Relaxed structures: SiSb2O7

In SiSb2O7, a fraction x of the Sb atoms was replaced by As. Every composition used one cell of 20 atoms with 4 of these sites, and the atoms and the lattice relaxed.

SiSb2O7 (P63/m), unstable to distortion according to a learned potential, relaxed in r2SCAN (VASP):
{"group": "P6_3/m", "cell": {"a": 5.049, "c": 13.16}, "sites": [["O", "2d", "1/3", "2/3", 0.75], ["O", "12i", 0.0087, 0.2923, 0.0781], ["Sb", "4f", "1/3", "2/3", 0.6067], ["Si", "2b", 0, 0, 0]]}

SiSb2O7 (P63/m), unstable to distortion according to a learned potential, relaxed in PBEsol (CP2K):
{"group": "P6_3/m", "cell": {"a": 5.071, "c": 13.459}, "sites": [["O", "2d", "1/3", "2/3", 0.75], ["O", "12i", 0.0209, 0.2991, 0.0769], ["Sb", "4f", "1/3", "2/3", 0.6065], ["Si", "2b", 0, 0, 0]]}

Si2Sb3AsO14 (P3), unstable to distortion according to a learned potential, relaxed in PBE (VASP):
{"group": "P3", "cell": {"a": 5.077, "c": 13.238}, "sites": [["As", "1a", 0, 0, 0.387], ["O", "1a", 0, 0, 0.2562], ["O", "1c", "2/3", "1/3", 0.7517], ["O", "3d", 0.0399, 0.3848, 0.0833], ["O", "3d", 0.0498, 0.6666, 0.574], ["O", "3d", 0.0512, 0.6783, 0.9253], ["O", "3d", 0.0592, 0.3579, 0.4145], ["Sb", "1a", 0, 0, 0.112], ["Sb", "1c", "2/3", "1/3", 0.6073], ["Sb", "1c", "2/3", "1/3", 0.8958], ["Si", "1b", "1/3", "2/3", 0.0043], ["Si", "1b", "1/3", "2/3", 0.4945]]}

Si2Sb3AsO14 (P3), unstable to distortion according to a learned potential, relaxed in PBEsol (CP2K):
{"group": "P3", "cell": {"a": 5.016, "c": 13.358}, "sites": [["As", "1a", 0, 0, 0.3884], ["O", "1a", 0, 0, 0.2581], ["O", "1c", "2/3", "1/3", 0.7517], ["O", "3d", 0.0299, 0.3894, 0.0824], ["O", "3d", 0.0491, 0.3606, 0.4149], ["O", "3d", 0.0535, 0.6813, 0.5718], ["O", "3d", 0.0564, 0.6929, 0.9268], ["Sb", "1a", 0, 0, 0.1132], ["Sb", "1c", "2/3", "1/3", 0.607], ["Sb", "1c", "2/3", "1/3", 0.8962], ["Si", "1b", "1/3", "2/3", 0.0046], ["Si", "1b", "1/3", "2/3", 0.4934]]}

SiSbAsO7 (P63), relaxed in PBEsol (CP2K):
{"group": "P6_3", "cell": {"a": 4.956, "c": 13.253}, "sites": [["As", "2b", "1/3", "2/3", 0.8915], ["O", "2b", "1/3", "2/3", 0.7601], ["O", "6c", 0.0156, 0.7109, 0.9183], ["O", "6c", 0.0211, 0.3003, 0.0772], ["Sb", "2b", "1/3", "2/3", 0.6141], ["Si", "2a", 0, 0, 0.4979]]}

Si2SbAs3O14 (P3), relaxed in r2SCAN (VASP):
{"group": "P3", "cell": {"a": 4.897, "c": 12.836}, "sites": [["As", "1a", 0, 0, 0.3919], ["As", "1c", "2/3", "1/3", 0.6168], ["As", "1c", "2/3", "1/3", 0.8829], ["O", "1a", 0, 0, 0.2588], ["O", "1c", "2/3", "1/3", 0.7499], ["O", "3d", 0.0243, 0.6348, 0.5858], ["O", "3d", 0.0248, 0.6441, 0.9122], ["O", "3d", 0.037, 0.3838, 0.0751], ["O", "3d", 0.0561, 0.3576, 0.4235], ["Sb", "1a", 0, 0, 0.1117], ["Si", "1b", "1/3", "2/3", 0.5046], ["Si", "1b", "1/3", "2/3", 0.9937]]}

Si2SbAs3O14 (P3), relaxed in PBE (VASP):
{"group": "P3", "cell": {"a": 4.974, "c": 12.986}, "sites": [["As", "1a", 0, 0, 0.3922], ["As", "1c", "2/3", "1/3", 0.6163], ["As", "1c", "2/3", "1/3", 0.8835], ["O", "1a", 0, 0, 0.2587], ["O", "1c", "2/3", "1/3", 0.7499], ["O", "3d", 0.0257, 0.6339, 0.5859], ["O", "3d", 0.0263, 0.6431, 0.9121], ["O", "3d", 0.0395, 0.3844, 0.0754], ["O", "3d", 0.0585, 0.3591, 0.4231], ["Sb", "1a", 0, 0, 0.1115], ["Si", "1b", "1/3", "2/3", 0.5045], ["Si", "1b", "1/3", "2/3", 0.994]]}

Si2SbAs3O14 (P3), relaxed in PBEsol (CP2K):
{"group": "P3", "cell": {"a": 4.907, "c": 13.031}, "sites": [["As", "1a", 0, 0, 0.3941], ["As", "1c", "2/3", "1/3", 0.6163], ["As", "1c", "2/3", "1/3", 0.8836], ["O", "1a", 0, 0, 0.2605], ["O", "1c", "2/3", "1/3", 0.7499], ["O", "3d", 0.0279, 0.6471, 0.5863], ["O", "3d", 0.0288, 0.388, 0.073], ["O", "3d", 0.0291, 0.6558, 0.9113], ["O", "3d", 0.0473, 0.3611, 0.4247], ["Sb", "1a", 0, 0, 0.1118], ["Si", "1b", "1/3", "2/3", 0.5055], ["Si", "1b", "1/3", "2/3", 0.9922]]}

SiAs2O7 (P63/m), unstable to distortion according to a learned potential, relaxed in PBEsol (CP2K):
{"group": "P6_3/m", "cell": {"a": 4.857, "c": 12.792}, "sites": [["As", "4f", "1/3", "2/3", 0.6139], ["O", "2d", "1/3", "2/3", 0.75], ["O", "12i", 0.014, 0.7094, 0.5826], ["Si", "2b", 0, 0, 0]]}
